Crystal record: Pb2Sn3HgSe6 (Cm)

This crystal was built from Pb2Sn3HgS6 (Cm; itself made from PbS by substitution) by replacing S by Se.

Our DFT code relaxed the cell in r2SCAN, with our DFT code's soft PAW datasets, plane waves to 500 eV, Gaussian smearing of 0.1 eV. A copy was also relaxed with the hybrid HSE06 (our DFT code) and PBEsol (our DFT code).

Computing times, on virtual CPUs of a shared AMD EPYC server
Method | k-points | One run
r2SCAN (our DFT code) | 8×4×8 | 3.2 min on 4 CPUs
PBEsol (our DFT code) | 8×4×8 | 2.9 min on 2 CPUs
r2SCAN+SOC (our DFT code) | 8×4×8 | 3.8 min on 8 CPUs
r2SCANh (VASP) | 4×2×4 | not given
HSE06 (our DFT code) | 8×4×8 | 2.1 min on 16 CPUs
HSE06 (VASP) | 4×2×4 | not given
One run is the wall time to compute the 12-atom cell from scratch, at fixed geometry with those k-points, plus any analysis of its bands, orbitals and charges, which differs between methods.

Spin-orbit coupling is left out of the properties listed below, though the crystal holds Hg and Pb.

The crystal is monoclinic (Cm). Its primitive cell in POSCAR format:
Pb2Sn3HgSe6
1.0
0 4.2858 0
-2.2986 0 8.7022
9.3223 -2.1429 -0.3774
Se Sn Hg Pb
6 3 1 2
Direct
0.8294 0.9117 0.6588
0.1833 0.5608 0.3667
0.4745 0.7205 0.9489
0.5089 0.2484 0.0179
0.8395 0.3861 0.679
0.1713 0.0647 0.3425
0.6718 0.3472 0.3436
0.9892 0.5203 0.9784
0.336 0.1725 0.672
0.3293 0.7051 0.6586
0.9996 0.021 0.9993
0.6672 0.8417 0.3344

Property | r2SCAN | HSE06 | PBEsol
Band gap (eV) | 0.52 | 0.83 | 0.00
Formation energy (eV/atom) | −0.451 | −0.421 | −0.409
Volume per atom (Å³) | 28.66 | 28.76 | 26.40
Bulk modulus (GPa) | n/a | n/a | 55
Harmonic-mean electron mass (m_e) | 0.186 | n/a | n/a
Shear modulus (GPa) | n/a | n/a | 20

In r2SCAN the valence edge is mainly Se p and Sn s. VdW-DF2 in the program VASP disagrees on the volume per atom, giving 32.60 Å³.

At 0 K, r2SCAN finds no imaginary vibration at the zone centre, though the machine-learned potential SevenNet-l3i5 finds a vibration that is very soft or unstable.